Relaxed structures: ZnS

In ZnS, every S atom was replaced by O, Se or Te. Each began in the structure of ZnS, and the atoms and the lattice relaxed within its symmetry.

ZnSe (P63mc), held on the lattice of ZnS, relaxed in PBEsol (VASP):
{"group": "P6_3mc", "cell": {"a": 3.788, "c": 12.405}, "sites": [["Se", "2a", 0, 0, 0.1871], ["Se", "2b", "1/3", "2/3", 0.4375], ["Zn", "2a", 0, 0, 0.0003], ["Zn", "2b", "1/3", "2/3", 0.2501]]}
